Relaxed structures: ScAl3C3

One point defect at a time was put into ScAl3C3: Al vacancy (3-fold site); O interstitial. The perfect cell has 42 atoms. Its lattice was held, and the atoms relaxed.

ScAl3C3 (P63/mmc), relaxed in PBEsol (VASP):
{"group": "P6_3/mmc", "cell": {"a": 3.345, "c": 16.644}, "sites": [["Al", "2d", "1/3", "2/3", 0.75], ["Al", "4f", "1/3", "2/3", 0.1288], ["C", "2c", "1/3", "2/3", 0.25], ["C", "4f", "1/3", "2/3", 0.586], ["Sc", "2a", 0, 0, 0]]}

A neutral Al vacancy (3-fold site) in ScAl3C3 (P63/mmc), 42-atom cell, spin-polarized, relaxed in PBEsol (VASP):
{"group": "P-62m", "cell": {"a": 5.793, "c": 16.644}, "sites": [["Al", "2d", "1/3", "2/3", 0.5], ["Al", "2e", 0, 0, 0.122], ["Al", "3f", 0, 0.6668, 0], ["Al", "4h", "1/3", "2/3", 0.1214], ["Al", "6i", 0, 0.679, 0.3815], ["C", "1a", 0, 0, 0], ["C", "2c", "1/3", "2/3", 0], ["C", "2e", 0, 0, 0.3289], ["C", "3g", 0, 0.666, 0.5], ["C", "4h", "1/3", "2/3", 0.3362], ["C", "6i", 0, 0.6661, 0.1634], ["Sc", "6i", 0, 0.3358, 0.2514]]}

A neutral O interstitial in ScAl3C3 (P63/mmc), 42-atom cell, relaxed in PBEsol (VASP):
{"group": "P31m", "cell": {"a": 5.793, "c": 16.644}, "sites": [["Al", "3c", 0, 0.3324, 0.261], ["Al", "3c", 0, 0.3335, 0.6306], ["Al", "3c", 0, 0.3342, 0.8717], ["Al", "3c", 0, 0.6658, 0.3749], ["Al", "3c", 0, 0.6672, 0.7578], ["Al", "3c", 0, 0.6778, 0.1323], ["C", "3c", 0, 0.3327, 0.4137], ["C", "3c", 0, 0.3339, 0.75], ["C", "3c", 0, 0.368, 0.078], ["C", "3c", 0, 0.6642, 0.2534], ["C", "3c", 0, 0.6666, 0.5842], ["C", "3c", 0, 0.6685, 0.9084], ["O", "1a", 0, 0, 0.1305], ["Sc", "1a", 0, 0, 0.0004], ["Sc", "1a", 0, 0, 0.5028], ["Sc", "2b", "1/3", "2/3", 0.0008], ["Sc", "2b", "1/3", "2/3", 0.503]]}
